Relaxed structures: Bi2Sb2SeTe5

In Bi2Sb2SeTe5, every Bi atom was replaced by Sc or As. Each began in the structure of Bi2Sb2SeTe5, and the atoms and the lattice relaxed within its symmetry.

Bi2Sb2SeTe5 (Pm), relaxed in PBE (VASP):
{"group": "Pm", "cell": {"a": 7.528, "b": 4.346, "c": 10.9, "beta": 103.07}, "sites": [["Bi", "1a", 0.6083, 0, 0.807], ["Bi", "1b", 0.0961, 0.5, 0.8039], ["Sb", "1a", 0.3971, 0, 0.1906], ["Sb", "1b", 0.8948, 0.5, 0.1904], ["Se", "1b", 0.7236, 0.5, 0.6641], ["Te", "1a", 0.0016, 0, 0.0047], ["Te", "1a", 0.2146, 0, 0.6389], ["Te", "1a", 0.78, 0, 0.3502], ["Te", "1b", 0.283, 0.5, 0.3495], ["Te", "1b", 0.5009, 0.5, 0.0008]]}

Bi2Sb2SeTe5 (Pm), relaxed in TPSS (VASP):
{"group": "Pm", "cell": {"a": 7.483, "b": 4.32, "c": 10.745, "beta": 103.19}, "sites": [["Bi", "1a", 0.6074, 0, 0.8029], ["Bi", "1b", 0.0956, 0.5, 0.8018], ["Sb", "1a", 0.398, 0, 0.193], ["Sb", "1b", 0.8961, 0.5, 0.1949], ["Se", "1b", 0.7218, 0.5, 0.6576], ["Te", "1a", 0.001, 0, 0.0046], ["Te", "1a", 0.2124, 0, 0.6331], ["Te", "1a", 0.7813, 0, 0.3569], ["Te", "1b", 0.2857, 0.5, 0.3553], ["Te", "1b", 0.5008, 0.5, 0.9997]]}

As2Sb2SeTe5 (Pm), relaxed in TPSS (VASP):
{"group": "Pm", "cell": {"a": 7.224, "b": 4.148, "c": 10.42, "beta": 102.42}, "sites": [["As", "1a", 0.6318, 0, 0.8218], ["As", "1b", 0.0814, 0.5, 0.7822], ["Sb", "1a", 0.4022, 0, 0.2019], ["Sb", "1b", 0.8822, 0.5, 0.1773], ["Se", "1b", 0.7359, 0.5, 0.6749], ["Te", "1a", 0.2156, 0, 0.6459], ["Te", "1a", 0.7814, 0, 0.3645], ["Te", "1a", 0.9963, 0, 0.9841], ["Te", "1b", 0.2771, 0.5, 0.3666], ["Te", "1b", 0.4961, 0.5, 0.9808]]}
